Tetragonal In5GaTe8 from first principles

This crystal was built from In5GaS8 (I-4) by replacing S by Te.

Method
VASP relaxed the cell in r2SCAN, with PBE PAW potentials (Ga_d, In_d, Te), a 450 eV cutoff, Gaussian smearing of 0.1 eV. A copy was also relaxed with PBEsol (VASP) and the machine-learned potential MACE-MPA-0.

Computing times, on virtual CPUs of a shared Intel Xeon server
Method | k-points | One run
r2SCAN (VASP) | 6×6×6 | not given
r2SCAN (GPAW) | 6×6×6 | 26 min on 8 CPUs
PBEsol (VASP) | 6×6×6 | not given
OFR2 (VASP) | 6×6×6 | not given
HSE06 (VASP) | 6×6×6 | not given
MACE-MPA-0 | n/a | under 1 s on 1 CPU
One run is the wall time to compute the 14-atom cell from scratch, at fixed geometry with those k-points, plus any analysis of its bands, orbitals and charges, which differs between methods. HSE06 (VASP) takes its exact exchange from every second k-point along each axis.

The density of states is a broadened average over interpolated bands, and can be 20% or more from the value at the Fermi level itself.

Structure
Tetragonal, I-4 (No. 82), with a = 10.160 Å, c = 9.023 Å
Te 8g (0.4603, 0.2404, 0.137), 8g (0.0426, 0.2536, 0.123)
Ga 2d (1/2, 0, 1/4)
In 2a (0, 0, 0), 8g (0.2273, 0.2503, 0.382)

Properties
Method | Formation energy (eV/atom) | Volume per atom (Å³) | Bulk modulus (GPa) | Density of states within 0.4 eV of E_F (states/eV per atom)
r2SCAN | −0.349 | 33.26 | n/a | 0.29
PBEsol | −0.211 | 31.71 | n/a | 0.28
MACE-MPA-0 | −0.290 | 33.62 | 30 | n/a

It has no band gap in r2SCAN, and the states at the Fermi level are mainly Te p and In s. It has none in HSE06 either.

Stability
At 0 K, MACE-MPA-0 finds no imaginary vibration at the zone centre.